RbNaCaH4 (I4mm)

This crystal was built from RbKCaH4 (I4mm) by replacing K by Na.

The geometry is from r2SCAN (our DFT code, 500 eV cutoff) under symmetry constraints. Single-point runs followed with G0W0@HSE06 (VASP) and the hybrid HISS+SOC (our DFT code). Values from PBEsol (our DFT code) follow a separate relaxation.

Computing times, on virtual CPUs of a shared AMD EPYC server
Method | k-points | One run
r2SCAN (our DFT code) | 6×6×6 | 28 s on 1 CPU
PBEsol (our DFT code) | 6×6×6 | 16 s on 1 CPU
OFR2 (VASP) | 6×6×6 | not given
HSE06 (our DFT code) | 4×4×4 | 32 s on 1 CPU
HISS+SOC (our DFT code) | 4×4×4 | 1.7 min on 2 CPUs
G0W0@HSE06 (VASP) | 4×4×4 | not given
evGW0@r2SCAN (VASP) | 4×4×4 | not given
RPA@r2SCAN (VASP) | n/a | not given
G0W0+BSE (VASP) | 6×6×6 | not given
One run is the wall time to compute the 7-atom cell from scratch, at fixed geometry with those k-points, plus any analysis of its bands, orbitals and charges, which differs between methods. The time of a method with +BSE in its name includes its semilocal bands and screening, but not the run whose gap it borrows. The RPA's time for a cell covers about twenty starts of its program, on the primitive cell and several k-meshes, which count as one run.

A machine-learned potential finds that this structure, once disturbed, distorts and gains at least 29 meV per atom. The G0W0@HSE06 gap is rough, as its basis and k-mesh aren't fully converged. HISS is a doubly range-separated hybrid on PBE, with exact exchange only at middle range.

Property | Method and value
Band gap (eV) | r2SCAN gives 3.42, G0W0@HSE06 gives 5.96, PBEsol gives 2.75, HISS+SOC gives 4.58
Formation energy (eV/atom) | r2SCAN gives −0.343, PBEsol gives −0.273
Volume per atom (Å³) | r2SCAN gives 18.90, PBEsol gives 18.38
Harmonic-mean electron mass (m_e) | r2SCAN gives 0.942, PBEsol gives 0.887
Harmonic-mean hole mass (m_e) | r2SCAN gives 2.07, PBEsol gives 1.83
Long-wavelength refractive index | r2SCAN gives 1.69, PBEsol gives 1.80
Highest TO phonon at Γ (cm⁻¹) | r2SCAN gives 1274, PBEsol gives 1280

In r2SCAN the gap is indirect; the valence edge is mainly H s. The self-consistent evGW0@r2SCAN in the program VASP gives a band gap of 6.15 eV. Excitons were added by the Bethe-Salpeter equation (G0W0+BSE, in VASP), on r2SCAN bands moved rigidly to the gap of G0W0@HSE06. In tests, such excitons' binding energies lay 10 to 90% above those of published calculations. The ions are held still. In a polar crystal their screening weakens the real binding, at times severalfold if it is well under 1 eV. The equation's k-mesh and limited bands can put its refractive index 5% off, or 10% near the absorption edge. Too narrow a borrowed gap puts the excitons too low by as much, and an index too high. In G0W0+BSE, the lowest direct exciton's binding energy is 1.22 eV, the lowest bright exciton's energy is 4.86 eV and the mean refractive index at 589 nm is 1.74. The binding energy counts from the smallest direct gap, and that exciton is bright.

At 0 K, r2SCAN finds it unstable, with imaginary vibration at the zone centre (down to 189i cm⁻¹). The RPA's numerical error is about 5 meV per atom in a crystal with a clear gap and 15 in one without, or at times three times that, so it doesn't resolve smaller differences. In RPA@r2SCAN (VASP), at the r2SCAN geometry, this crystal's formation energy from the elements is −0.342 eV/atom.

Tetragonal, I4mm (No. 107), with a = 4.385 Å, c = 13.761 Å
H 2a (0, 0, 0.5230), 2a (0, 0, 0.1901), 4b (0, 1/2, 0.3439)
Na 2a (0, 0, 0.6990)
Ca 2a (0, 0, 0.3493)
Rb 2a (0, 0, 0.0004)

Ca has 6 H at 2.19 to 2.39 Å.